Relaxed structures: EuBi2O4I

In EuBi2O4I, every Bi atom was replaced by Sc, As or Sb. Each began in the structure of EuBi2O4I, and the atoms and the lattice relaxed within its symmetry.

EuBi2O4I (P4/mmm), spin-polarized, relaxed in PBEsol (our DFT code):
{"group": "P4/mmm", "cell": {"a": 3.924, "c": 9.533}, "sites": [["Bi", "2h", 0.5, 0.5, 0.2616], ["Eu", "1a", 0, 0, 0], ["I", "1b", 0, 0, 0.5], ["O", "4i", 0, 0.5, 0.148]]}

EuBi2O4I (P4/mmm), spin-polarized, relaxed in LDA+U (VASP):
{"group": "P4/mmm", "cell": {"a": 3.902, "c": 9.405}, "sites": [["Bi", "2h", 0.5, 0.5, 0.2638], ["Eu", "1a", 0, 0, 0], ["I", "1b", 0, 0, 0.5], ["O", "4i", 0, 0.5, 0.1481]]}

EuBi2O4I (P4/mmm), spin-polarized, relaxed in r2SCAN (VASP):
{"group": "P4/mmm", "cell": {"a": 3.949, "c": 9.696}, "sites": [["Bi", "2h", 0.5, 0.5, 0.2575], ["Eu", "1a", 0, 0, 0], ["I", "1b", 0, 0, 0.5], ["O", "4i", 0, 0.5, 0.1464]]}

EuBi2O4I (P4/mmm), spin-polarized, relaxed in HSE06 (our DFT code):
{"group": "P4/mmm", "cell": {"a": 3.928, "c": 9.702}, "sites": [["Bi", "2h", 0.5, 0.5, 0.2559], ["Eu", "1a", 0, 0, 0], ["I", "1b", 0, 0, 0.5], ["O", "4i", 0, 0.5, 0.1458]]}

EuSc2O4I (P4/mmm), spin-polarized, unstable to distortion according to a learned potential, relaxed in LDA+U (VASP):
{"group": "P4/mmm", "cell": {"a": 3.763, "c": 8.767}, "sites": [["Eu", "1a", 0, 0, 0], ["I", "1b", 0, 0, 0.5], ["O", "4i", 0, 0.5, 0.1625], ["Sc", "2h", 0.5, 0.5, 0.2481]]}

EuSc2O4I (P4/mmm), spin-polarized, unstable to distortion according to a learned potential, relaxed in r2SCAN (VASP):
{"group": "P4/mmm", "cell": {"a": 3.826, "c": 9.04}, "sites": [["Eu", "1a", 0, 0, 0], ["I", "1b", 0, 0, 0.5], ["O", "4i", 0, 0.5, 0.1597], ["Sc", "2h", 0.5, 0.5, 0.2423]]}

EuSc2O4I (P4/mmm), spin-polarized, unstable to distortion according to a learned potential, relaxed in HSE06 (our DFT code):
{"group": "P4/mmm", "cell": {"a": 3.812, "c": 9.085}, "sites": [["Eu", "1a", 0, 0, 0], ["I", "1b", 0, 0, 0.5], ["O", "4i", 0, 0.5, 0.1582], ["Sc", "2h", 0.5, 0.5, 0.2391]]}

EuAs2O4I (P4/mmm), spin-polarized, unstable to distortion according to a learned potential, relaxed in LDA+U (VASP):
{"group": "P4/mmm", "cell": {"a": 3.675, "c": 8.896}, "sites": [["As", "2h", 0.5, 0.5, 0.2628], ["Eu", "1a", 0, 0, 0], ["I", "1b", 0, 0, 0.5], ["O", "4i", 0, 0.5, 0.1641]]}

EuAs2O4I (P4/mmm), spin-polarized, unstable to distortion according to a learned potential, relaxed in r2SCAN (VASP):
{"group": "P4/mmm", "cell": {"a": 3.697, "c": 9.478}, "sites": [["As", "2h", 0.5, 0.5, 0.2494], ["Eu", "1a", 0, 0, 0], ["I", "1b", 0, 0, 0.5], ["O", "4i", 0, 0.5, 0.16]]}

EuAs2O4I (P4/mmm), spin-polarized, unstable to distortion according to a learned potential, relaxed in HSE06 (our DFT code):
{"group": "P4/mmm", "cell": {"a": 3.694, "c": 9.148}, "sites": [["As", "2h", 0.5, 0.5, 0.2566], ["Eu", "1a", 0, 0, 0], ["I", "1b", 0, 0, 0.5], ["O", "4i", 0, 0.5, 0.1609]]}

EuSb2O4I (P4/mmm), spin-polarized, relaxed in LDA+U (VASP):
{"group": "P4/mmm", "cell": {"a": 3.809, "c": 9.236}, "sites": [["Eu", "1a", 0, 0, 0], ["I", "1b", 0, 0, 0.5], ["O", "4i", 0, 0.5, 0.1541], ["Sb", "2h", 0.5, 0.5, 0.264]]}

EuSb2O4I (P4/mmm), spin-polarized, relaxed in r2SCAN (VASP):
{"group": "P4/mmm", "cell": {"a": 3.838, "c": 9.695}, "sites": [["Eu", "1a", 0, 0, 0], ["I", "1b", 0, 0, 0.5], ["O", "4i", 0, 0.5, 0.1512], ["Sb", "2h", 0.5, 0.5, 0.2539]]}

EuSb2O4I (P4/mmm), spin-polarized, relaxed in HSE06 (our DFT code):
{"group": "P4/mmm", "cell": {"a": 3.835, "c": 9.523}, "sites": [["Eu", "1a", 0, 0, 0], ["I", "1b", 0, 0, 0.5], ["O", "4i", 0, 0.5, 0.151], ["Sb", "2h", 0.5, 0.5, 0.2572]]}
